Relaxed structures: Co

A uniaxial stress strained pure Co along [111]. Positive strain is tensile. The atoms and the rest of the lattice relaxed, so that the only stress is the imposed one.

Co (Fm-3m), -0.75% uniaxial strain along [111], spin-polarized, relaxed in PBE (VASP):
{"group": "R-3m", "cell": {"a": 2.492, "c": 6.048}, "sites": [["Co", "3a", 0, 0, 0]]}

Co (Fm-3m), +0.75% uniaxial strain along [111], spin-polarized, relaxed in PBE (VASP):
{"group": "R-3m", "cell": {"a": 2.484, "c": 6.139}, "sites": [["Co", "3a", 0, 0, 0]]}
